Relaxed structures: CaPdPtGe2

In CaPdPtGe2, one Pd atom in 5 was replaced by Co, Ni or Au. All runs used one cell of 25 atoms, in which the atoms and the lattice relaxed.

CaPdPtGe2 (I-4m2), relaxed in r2SCAN+rVV10:
{"group": "I-4m2", "cell": {"a": 4.283, "c": 10.115}, "sites": [["Ca", "2a", 0, 0, 0], ["Ge", "4e", 0, 0, 0.3763], ["Pd", "2d", 0, 0.5, 0.75], ["Pt", "2c", 0, 0.5, 0.25]]}

CaPdPtGe2 (I-4m2), relaxed in HSEsol:
{"group": "I-4m2", "cell": {"a": 4.279, "c": 10.011}, "sites": [["Ca", "2a", 0, 0, 0], ["Ge", "4e", 0, 0, 0.3752], ["Pd", "2d", 0, 0.5, 0.75], ["Pt", "2c", 0, 0.5, 0.25]]}

Co substituting for Pd in CaPdPtGe2 (I-4m2), 1 in 5, spin-polarized, relaxed in r2SCAN:
{"group": "I-4", "cell": {"a": 9.532, "c": 10.198}, "sites": [["Ca", "2a", 0, 0, 0], ["Ca", "8g", 0.1004, 0.2997, 0.5002], ["Co", "2d", 0, 0.5, 0.75], ["Ge", "4e", 0, 0, 0.3767], ["Ge", "8g", 0.0934, 0.3102, 0.8745], ["Ge", "8g", 0.0996, 0.3021, 0.123], ["Pd", "8g", 0.1019, 0.8035, 0.2476], ["Pt", "2c", 0, 0.5, 0.25], ["Pt", "8g", 0.1035, 0.8004, 0.7503]]}

Co substituting for Pd in CaPdPtGe2 (I-4m2), 1 in 5, spin-polarized, relaxed in PBEsol:
{"group": "I-4", "cell": {"a": 9.467, "c": 10.145}, "sites": [["Ca", "2a", 0, 0, 0], ["Ca", "8g", 0.1011, 0.2987, 0.4993], ["Co", "2d", 0, 0.5, 0.75], ["Ge", "4e", 0, 0, 0.3769], ["Ge", "8g", 0.0929, 0.3133, 0.8745], ["Ge", "8g", 0.0991, 0.3015, 0.1222], ["Pd", "8g", 0.1043, 0.8032, 0.2472], ["Pt", "2c", 0, 0.5, 0.25], ["Pt", "8g", 0.1019, 0.8005, 0.751]]}

Co substituting for Pd in CaPdPtGe2 (I-4m2), 1 in 5, spin-polarized, relaxed in r2SCAN+rVV10:
{"group": "I-4", "cell": {"a": 9.479, "c": 10.181}, "sites": [["Ca", "2a", 0, 0, 0], ["Ca", "8g", 0.1006, 0.2994, 0.5], ["Co", "2d", 0, 0.5, 0.75], ["Ge", "4e", 0, 0, 0.3775], ["Ge", "8g", 0.0934, 0.3104, 0.8752], ["Ge", "8g", 0.0995, 0.302, 0.122], ["Pd", "8g", 0.102, 0.8033, 0.2476], ["Pt", "2c", 0, 0.5, 0.25], ["Pt", "8g", 0.1034, 0.8004, 0.7503]]}

Co substituting for Pd in CaPdPtGe2 (I-4m2), 1 in 5, spin-polarized, relaxed in HSE06:
{"group": "I-4", "cell": {"a": 9.612, "c": 10.116}, "sites": [["Ca", "2a", 0, 0, 0], ["Ca", "8g", 0.0998, 0.3006, 0.5008], ["Co", "2d", 0, 0.5, 0.75], ["Ge", "4e", 0, 0, 0.3751], ["Ge", "8g", 0.095, 0.3051, 0.8739], ["Ge", "8g", 0.1, 0.3019, 0.1244], ["Pd", "8g", 0.1001, 0.8023, 0.2485], ["Pt", "2c", 0, 0.5, 0.25], ["Pt", "8g", 0.1046, 0.801, 0.7491]]}

Co substituting for Pd in CaPdPtGe2 (I-4m2), 1 in 5, spin-polarized, relaxed in HSEsol:
{"group": "I-4", "cell": {"a": 9.489, "c": 10.073}, "sites": [["Ca", "2a", 0, 0, 0], ["Ca", "8g", 0.0998, 0.3006, 0.5009], ["Co", "2d", 0, 0.5, 0.75], ["Ge", "4e", 0, 0, 0.3761], ["Ge", "8g", 0.0942, 0.3067, 0.8746], ["Ge", "8g", 0.0999, 0.3021, 0.1236], ["Pd", "8g", 0.1008, 0.8031, 0.248], ["Pt", "2c", 0, 0.5, 0.25], ["Pt", "8g", 0.1047, 0.801, 0.7492]]}

Ni substituting for Pd in CaPdPtGe2 (I-4m2), 1 in 5, relaxed in r2SCAN:
{"group": "I-4", "cell": {"a": 9.589, "c": 10.103}, "sites": [["Ca", "2a", 0, 0, 0], ["Ca", "8g", 0.1007, 0.2993, 0.5], ["Ge", "4e", 0, 0, 0.3756], ["Ge", "8g", 0.0935, 0.3124, 0.8715], ["Ge", "8g", 0.0973, 0.3014, 0.1229], ["Ni", "2d", 0, 0.5, 0.75], ["Pd", "8g", 0.1063, 0.8028, 0.2488], ["Pt", "2c", 0, 0.5, 0.25], ["Pt", "8g", 0.1029, 0.8031, 0.7514]]}

Ni substituting for Pd in CaPdPtGe2 (I-4m2), 1 in 5, relaxed in PBEsol:
{"group": "I-4", "cell": {"a": 9.521, "c": 10.073}, "sites": [["Ca", "2a", 0, 0, 0], ["Ca", "8g", 0.1006, 0.2993, 0.5002], ["Ge", "4e", 0, 0, 0.3763], ["Ge", "8g", 0.0937, 0.3119, 0.872], ["Ge", "8g", 0.0974, 0.3014, 0.1219], ["Ni", "2d", 0, 0.5, 0.75], ["Pd", "8g", 0.1057, 0.8022, 0.2486], ["Pt", "2c", 0, 0.5, 0.25], ["Pt", "8g", 0.1029, 0.803, 0.7512]]}

Ni substituting for Pd in CaPdPtGe2 (I-4m2), 1 in 5, relaxed in r2SCAN+rVV10:
{"group": "I-4", "cell": {"a": 9.529, "c": 10.093}, "sites": [["Ca", "2a", 0, 0, 0], ["Ca", "8g", 0.1009, 0.2991, 0.5], ["Ge", "4e", 0, 0, 0.3765], ["Ge", "8g", 0.0937, 0.3122, 0.8724], ["Ge", "8g", 0.0976, 0.3014, 0.1218], ["Ni", "2d", 0, 0.5, 0.75], ["Pd", "8g", 0.1057, 0.8023, 0.2486], ["Pt", "2c", 0, 0.5, 0.25], ["Pt", "8g", 0.1027, 0.8029, 0.7514]]}

Ni substituting for Pd in CaPdPtGe2 (I-4m2), 1 in 5, relaxed in HSE06:
{"group": "I-4", "cell": {"a": 9.656, "c": 10.012}, "sites": [["Ca", "2a", 0, 0, 0], ["Ca", "8g", 0.1001, 0.2999, 0.5008], ["Ge", "4e", 0, 0, 0.3743], ["Ge", "8g", 0.0922, 0.3123, 0.8679], ["Ge", "8g", 0.0969, 0.3028, 0.1231], ["Ni", "2d", 0, 0.5, 0.75], ["Pd", "8g", 0.1061, 0.8033, 0.2488], ["Pt", "2c", 0, 0.5, 0.25], ["Pt", "8g", 0.1062, 0.8053, 0.751]]}

Ni substituting for Pd in CaPdPtGe2 (I-4m2), 1 in 5, relaxed in HSEsol:
{"group": "I-4", "cell": {"a": 9.532, "c": 9.972}, "sites": [["Ca", "2a", 0, 0, 0], ["Ca", "8g", 0.1004, 0.2997, 0.5009], ["Ge", "4e", 0, 0, 0.3754], ["Ge", "8g", 0.0921, 0.3124, 0.8691], ["Ge", "8g", 0.0971, 0.3028, 0.1222], ["Ni", "2d", 0, 0.5, 0.75], ["Pd", "8g", 0.106, 0.8034, 0.2486], ["Pt", "2c", 0, 0.5, 0.25], ["Pt", "8g", 0.1058, 0.8049, 0.7508]]}

Au substituting for Pd in CaPdPtGe2 (I-4m2), 1 in 5, relaxed in r2SCAN:
{"group": "I-4", "cell": {"a": 9.769, "c": 9.983}, "sites": [["Au", "2d", 0, 0.5, 0.75], ["Ca", "2a", 0, 0, 0], ["Ca", "8g", 0.099, 0.2989, 0.5047], ["Ge", "4e", 0, 0, 0.3714], ["Ge", "8g", 0.0963, 0.2868, 0.8646], ["Ge", "8g", 0.0966, 0.3063, 0.1165], ["Pd", "8g", 0.0932, 0.7914, 0.2543], ["Pt", "2c", 0, 0.5, 0.25], ["Pt", "8g", 0.1175, 0.8071, 0.7485]]}

Au substituting for Pd in CaPdPtGe2 (I-4m2), 1 in 5, relaxed in PBEsol:
{"group": "I-4", "cell": {"a": 9.751, "c": 9.867}, "sites": [["Au", "2d", 0, 0.5, 0.75], ["Ca", "2a", 0, 0, 0], ["Ca", "8g", 0.0992, 0.2973, 0.5069], ["Ge", "4e", 0, 0, 0.3683], ["Ge", "8g", 0.0928, 0.2803, 0.8575], ["Ge", "8g", 0.0955, 0.3093, 0.11], ["Pd", "8g", 0.0886, 0.7855, 0.2559], ["Pt", "2c", 0, 0.5, 0.25], ["Pt", "8g", 0.1252, 0.8071, 0.7477]]}

Au substituting for Pd in CaPdPtGe2 (I-4m2), 1 in 5, relaxed in r2SCAN+rVV10:
{"group": "I-4", "cell": {"a": 9.662, "c": 10.05}, "sites": [["Au", "2d", 0, 0.5, 0.75], ["Ca", "2a", 0, 0, 0], ["Ca", "8g", 0.0994, 0.3002, 0.502], ["Ge", "4e", 0, 0, 0.3754], ["Ge", "8g", 0.0981, 0.3027, 0.1213], ["Ge", "8g", 0.1001, 0.2922, 0.8728], ["Pd", "8g", 0.0978, 0.7972, 0.253], ["Pt", "2c", 0, 0.5, 0.25], ["Pt", "8g", 0.1074, 0.8053, 0.7496]]}

Au substituting for Pd in CaPdPtGe2 (I-4m2), 1 in 5, relaxed in HSE06:
{"group": "I-4", "cell": {"a": 9.862, "c": 9.839}, "sites": [["Au", "2c", 0, 0.5, 0.25], ["Ca", "2a", 0, 0, 0], ["Ca", "8g", 0.0993, 0.7028, 0.4937], ["Ge", "4e", 0, 0, 0.3657], ["Ge", "8g", 0.0941, 0.7192, 0.1436], ["Ge", "8g", 0.0951, 0.6909, 0.888], ["Pd", "8g", 0.089, 0.215, 0.7442], ["Pt", "2d", 0, 0.5, 0.75], ["Pt", "8g", 0.1249, 0.1934, 0.251]]}

Au substituting for Pd in CaPdPtGe2 (I-4m2), 1 in 5, relaxed in HSEsol:
{"group": "I-4", "cell": {"a": 9.76, "c": 9.764}, "sites": [["Au", "2d", 0, 0.5, 0.75], ["Ca", "2a", 0, 0, 0], ["Ca", "8g", 0.0992, 0.2969, 0.5069], ["Ge", "4e", 0, 0, 0.3657], ["Ge", "8g", 0.0931, 0.2797, 0.8556], ["Ge", "8g", 0.0947, 0.3094, 0.1101], ["Pd", "8g", 0.0883, 0.7839, 0.2564], ["Pt", "2c", 0, 0.5, 0.25], ["Pt", "8g", 0.1262, 0.8067, 0.7487]]}
